Relaxed structures: RbSrCO3F

Biaxial strain was applied to RbSrCO3F in the (10-10) plane. Positive strain is tensile. The atoms and the rest of the lattice relaxed, so that the only stress is the imposed one.

RbSrCO3F (P-6m2), relaxed in r2SCAN+D3(BJ)-ATM (our DFT code):
{"group": "P-6m2", "cell": {"a": 5.275, "c": 4.776}, "sites": [["C", "1f", "2/3", "1/3", 0.5], ["F", "1c", "1/3", "2/3", 0], ["O", "3k", 0.3846, 0.1923, 0.5], ["Rb", "1a", 0, 0, 0], ["Sr", "1d", "1/3", "2/3", 0.5]]}

RbSrCO3F (P-6m2), relaxed in MS0 (VASP):
{"group": "P-6m2", "cell": {"a": 5.328, "c": 4.811}, "sites": [["C", "1f", "2/3", "1/3", 0.5], ["F", "1c", "1/3", "2/3", 0], ["O", "3k", 0.3862, 0.1931, 0.5], ["Rb", "1a", 0, 0, 0], ["Sr", "1d", "1/3", "2/3", 0.5]]}

RbSrCO3F (P-6m2), -1% biaxial strain in the (10-10) plane, relaxed in r2SCAN (our DFT code):
{"group": "Amm2", "cell": {"a": 4.746, "b": 5.238, "c": 9.224}, "sites": [["C", "2b", 0.5, 0, 0.6659], ["F", "2a", 0, 0, 0.335], ["O", "2b", 0.5, 0, 0.8058], ["O", "4e", 0.5, 0.213, 0.5962], ["Rb", "2a", 0, 0, 0.0005], ["Sr", "2b", 0.5, 0, 0.3336]]}

RbSrCO3F (P-6m2), -1% biaxial strain in the (10-10) plane, relaxed in PBEsol (our DFT code):
{"group": "Amm2", "cell": {"a": 4.713, "b": 5.218, "c": 9.19}, "sites": [["C", "2b", 0.5, 0, 0.6659], ["F", "2a", 0, 0, 0.3354], ["O", "2b", 0.5, 0, 0.8067], ["O", "4e", 0.5, 0.2144, 0.5957], ["Rb", "2a", 0, 0, 0.0004], ["Sr", "2b", 0.5, 0, 0.3335]]}

RbSrCO3F (P-6m2), -1% biaxial strain in the (10-10) plane, relaxed in LDA (Quantum ESPRESSO):
{"group": "Amm2", "cell": {"a": 4.627, "b": 5.123, "c": 9.02}, "sites": [["C", "2b", 0.5, 0, 0.6659], ["F", "2a", 0, 0, 0.3356], ["O", "2b", 0.5, 0, 0.8086], ["O", "4e", 0.5, 0.2173, 0.5948], ["Rb", "2a", 0, 0, 0.0001], ["Sr", "2b", 0.5, 0, 0.3336]]}

RbSrCO3F (P-6m2), -1% biaxial strain in the (10-10) plane, relaxed in r2SCAN+D3(BJ)-ATM (our DFT code):
{"group": "Amm2", "cell": {"a": 4.729, "b": 5.222, "c": 9.194}, "sites": [["C", "2b", 0.5, 0, 0.666], ["F", "2a", 0, 0, 0.3349], ["O", "2b", 0.5, 0, 0.8062], ["O", "4e", 0.5, 0.2135, 0.596], ["Rb", "2a", 0, 0, 0.0005], ["Sr", "2b", 0.5, 0, 0.3337]]}

RbSrCO3F (P-6m2), -1% biaxial strain in the (10-10) plane, relaxed in MS0 (VASP):
{"group": "Amm2", "cell": {"a": 4.763, "b": 5.275, "c": 9.291}, "sites": [["C", "2b", 0.5, 0, 0.6659], ["F", "2a", 0, 0, 0.3354], ["O", "2b", 0.5, 0, 0.8053], ["O", "4e", 0.5, 0.2123, 0.5964], ["Rb", "2a", 0, 0, 0.0005], ["Sr", "2b", 0.5, 0, 0.3336]]}

RbSrCO3F (P-6m2), +1% biaxial strain in the (10-10) plane, relaxed in r2SCAN (our DFT code):
{"group": "Amm2", "cell": {"a": 4.842, "b": 5.344, "c": 9.108}, "sites": [["C", "2b", 0.5, 0, 0.3326], ["F", "2a", 0, 0, 0.6681], ["O", "2b", 0.5, 0, 0.1912], ["O", "4e", 0.5, 0.209, 0.4035], ["Rb", "2a", 0, 0, 0.0008], ["Sr", "2b", 0.5, 0, 0.667]]}

RbSrCO3F (P-6m2), +1% biaxial strain in the (10-10) plane, relaxed in PBEsol (our DFT code):
{"group": "Amm2", "cell": {"a": 4.808, "b": 5.324, "c": 9.072}, "sites": [["C", "2b", 0.5, 0, 0.3326], ["F", "2a", 0, 0, 0.6684], ["O", "2b", 0.5, 0, 0.1902], ["O", "4e", 0.5, 0.2104, 0.404], ["Rb", "2a", 0, 0, 0.0007], ["Sr", "2b", 0.5, 0, 0.6669]]}

RbSrCO3F (P-6m2), +1% biaxial strain in the (10-10) plane, relaxed in LDA (Quantum ESPRESSO):
{"group": "Amm2", "cell": {"a": 4.721, "b": 5.226, "c": 8.905}, "sites": [["C", "2b", 0.5, 0, 0.6675], ["F", "2a", 0, 0, 0.3315], ["O", "2b", 0.5, 0, 0.8118], ["O", "4e", 0.5, 0.2133, 0.5951], ["Rb", "2a", 0, 0, 0.9995], ["Sr", "2b", 0.5, 0, 0.3329]]}

RbSrCO3F (P-6m2), +1% biaxial strain in the (10-10) plane, relaxed in r2SCAN+D3(BJ)-ATM (our DFT code):
{"group": "Amm2", "cell": {"a": 4.824, "b": 5.328, "c": 9.08}, "sites": [["C", "2b", 0.5, 0, 0.3326], ["F", "2a", 0, 0, 0.6681], ["O", "2b", 0.5, 0, 0.1908], ["O", "4e", 0.5, 0.2096, 0.4037], ["Rb", "2a", 0, 0, 0.0007], ["Sr", "2b", 0.5, 0, 0.667]]}

RbSrCO3F (P-6m2), +1% biaxial strain in the (10-10) plane, relaxed in MS0 (VASP):
{"group": "Amm2", "cell": {"a": 4.859, "b": 5.381, "c": 9.168}, "sites": [["C", "2b", 0.5, 0, 0.3325], ["F", "2a", 0, 0, 0.6683], ["O", "2b", 0.5, 0, 0.1915], ["O", "4e", 0.5, 0.2084, 0.4033], ["Rb", "2a", 0, 0, 0.0008], ["Sr", "2b", 0.5, 0, 0.667]]}

RbSrCO3F (P-6m2), +2% biaxial strain in the (10-10) plane, relaxed in r2SCAN (our DFT code):
{"group": "Amm2", "cell": {"a": 4.89, "b": 5.397, "c": 9.051}, "sites": [["C", "2b", 0.5, 0, 0.6682], ["F", "2a", 0, 0, 0.3304], ["O", "2b", 0.5, 0, 0.8104], ["O", "4e", 0.5, 0.2071, 0.5967], ["Rb", "2a", 0, 0, 0.9984], ["Sr", "2b", 0.5, 0, 0.3327]]}

RbSrCO3F (P-6m2), +2% biaxial strain in the (10-10) plane, relaxed in PBEsol (our DFT code):
{"group": "Amm2", "cell": {"a": 4.856, "b": 5.376, "c": 9.015}, "sites": [["C", "2b", 0.5, 0, 0.3317], ["F", "2a", 0, 0, 0.67], ["O", "2b", 0.5, 0, 0.1886], ["O", "4e", 0.5, 0.2085, 0.4038], ["Rb", "2a", 0, 0, 0.0015], ["Sr", "2b", 0.5, 0, 0.6673]]}

RbSrCO3F (P-6m2), +2% biaxial strain in the (10-10) plane, relaxed in LDA (Quantum ESPRESSO):
{"group": "Amm2", "cell": {"a": 4.768, "b": 5.278, "c": 8.852}, "sites": [["C", "2b", 0.5, 0, 0.3317], ["F", "2a", 0, 0, 0.67], ["O", "2b", 0.5, 0, 0.1867], ["O", "4e", 0.5, 0.2113, 0.4047], ["Rb", "2a", 0, 0, 0.0013], ["Sr", "2b", 0.5, 0, 0.6676]]}

RbSrCO3F (P-6m2), +2% biaxial strain in the (10-10) plane, relaxed in r2SCAN+D3(BJ)-ATM (our DFT code):
{"group": "Amm2", "cell": {"a": 4.872, "b": 5.38, "c": 9.025}, "sites": [["C", "2b", 0.5, 0, 0.6682], ["F", "2a", 0, 0, 0.3306], ["O", "2b", 0.5, 0, 0.8107], ["O", "4e", 0.5, 0.2076, 0.5965], ["Rb", "2a", 0, 0, 0.9984], ["Sr", "2b", 0.5, 0, 0.3326]]}

RbSrCO3F (P-6m2), +2% biaxial strain in the (10-10) plane, relaxed in MS0 (VASP):
{"group": "Amm2", "cell": {"a": 4.907, "b": 5.435, "c": 9.11}, "sites": [["C", "2b", 0.5, 0, 0.6683], ["F", "2a", 0, 0, 0.3302], ["O", "2b", 0.5, 0, 0.8101], ["O", "4e", 0.5, 0.2064, 0.597], ["Rb", "2a", 0, 0, 0.9983], ["Sr", "2b", 0.5, 0, 0.3326]]}

RbSrCO3F (P-6m2), +2% biaxial strain in the (10-10) plane, other dimensions held, relaxed in r2SCAN (our DFT code):
{"group": "Amm2", "cell": {"a": 4.89, "b": 5.397, "c": 9.165}, "sites": [["C", "2b", 0.5, 0, 0.6676], ["F", "2a", 0, 0, 0.3314], ["O", "2b", 0.5, 0, 0.8082], ["O", "4e", 0.5, 0.2071, 0.597], ["Rb", "2a", 0, 0, 0.9991], ["Sr", "2b", 0.5, 0, 0.333]]}

RbSrCO3F (P-6m2), +2% biaxial strain in the (10-10) plane, other dimensions held, relaxed in PBEsol (our DFT code):
{"group": "Amm2", "cell": {"a": 4.856, "b": 5.376, "c": 9.13}, "sites": [["C", "2b", 0.5, 0, 0.3324], ["F", "2a", 0, 0, 0.6689], ["O", "2b", 0.5, 0, 0.1908], ["O", "4e", 0.5, 0.2085, 0.4034], ["Rb", "2a", 0, 0, 0.0008], ["Sr", "2b", 0.5, 0, 0.6669]]}

RbSrCO3F (P-6m2), +2% biaxial strain in the (10-10) plane, other dimensions held, relaxed in LDA (Quantum ESPRESSO):
{"group": "Amm2", "cell": {"a": 4.768, "b": 5.278, "c": 8.962}, "sites": [["C", "2b", 0.5, 0, 0.3324], ["F", "2a", 0, 0, 0.669], ["O", "2b", 0.5, 0, 0.1888], ["O", "4e", 0.5, 0.2114, 0.4044], ["Rb", "2a", 0, 0, 0.0006], ["Sr", "2b", 0.5, 0, 0.6671]]}

RbSrCO3F (P-6m2), +2% biaxial strain in the (10-10) plane, other dimensions held, relaxed in r2SCAN+D3(BJ)-ATM (our DFT code):
{"group": "Amm2", "cell": {"a": 4.872, "b": 5.38, "c": 9.136}, "sites": [["C", "2b", 0.5, 0, 0.6676], ["F", "2a", 0, 0, 0.3314], ["O", "2b", 0.5, 0, 0.8086], ["O", "4e", 0.5, 0.2077, 0.5968], ["Rb", "2a", 0, 0, 0.9991], ["Sr", "2b", 0.5, 0, 0.333]]}

RbSrCO3F (P-6m2), +2% biaxial strain in the (10-10) plane, other dimensions held, relaxed in MS0 (VASP):
{"group": "Amm2", "cell": {"a": 4.907, "b": 5.435, "c": 9.228}, "sites": [["C", "2b", 0.5, 0, 0.6676], ["F", "2a", 0, 0, 0.3312], ["O", "2b", 0.5, 0, 0.8078], ["O", "4e", 0.5, 0.2065, 0.5973], ["Rb", "2a", 0, 0, 0.9991], ["Sr", "2b", 0.5, 0, 0.333]]}
